Computed properties of Zr4MoGa3 (I4/mcm)

Zr4MoGa3 was built from Zr4NbGa3 (I4/mcm) by replacing Nb by Mo.

Method
We optimised the atoms and lattice with plane-wave r2SCAN, keeping the symmetry. For comparison we relaxed it with the hybrid HSE06 and PBEsol.

Computing times, on virtual CPUs of a shared AMD EPYC server
Method | k-points | One run
r2SCAN | 7×7×7 | 2.7 min on 1 CPU
PBEsol | 7×7×7 | 3.1 min on 1 CPU
r2SCAN+SOC | 7×7×7 | 1.9 min on 4 CPUs
HSE06 | 7×7×7 | 55 s on 16 CPUs
One run is the wall time to compute the 16-atom cell from scratch, at fixed geometry with those k-points, plus any analysis of its bands, orbitals and charges, which differs between methods.

HSE06 tends to make a metal's bands too wide and its moments too large, so a GGA is often nearer to measurement. The density of states is a broadened average over interpolated bands, and can be 20% or more from the value at the Fermi level itself. The k-mesh alone can make changes of about 3% in the density of states, so its trend here is hardly resolved.

Properties
Property | r2SCAN | HSE06 | PBEsol
Formation energy (eV/atom) | −0.537 | −0.518 | −0.520
Volume per atom (Å³) | 18.74 | 18.69 | 18.22
Bulk modulus (GPa) | 131 | n/a | 136
Density of states within 0.4 eV of E_F (states/eV per atom) | 0.86 | 0.73 | 0.91
Shear modulus (GPa) | 51 | n/a | 53
Debye temperature from elasticity (K) | 330 | n/a | 333

It has no band gap in r2SCAN, and the states at the Fermi level are mainly Zr d. It has none in HSE06 either.

Stability
At 0 K, PBEsol finds no imaginary vibration at the zone centre.

Structure
The crystal is tetragonal (I4/mcm). Its primitive cell in POSCAR format:
Zr4MoGa3
1.0
-5.333 5.333 2.6359
5.333 -5.333 2.6359
5.333 5.333 -2.6359
Ga Zr Mo
6 8 2
Direct
0.75 0.75 0
0.25 0.25 0
0.1549 0.6549 0.8098
0.8451 0.3451 0.1902
0.6549 0.8451 0.5
0.3451 0.1549 0.5
0.7216 0.5817 0.3032
0.2784 0.4183 0.6968
0.5817 0.2784 0.8601
0.4183 0.7216 0.1399
0.7784 0.0817 0.8601
0.2216 0.9183 0.1399
0.9183 0.7784 0.6968
0.0817 0.2216 0.3032
0.25 0.75 0.5
0.75 0.25 0.5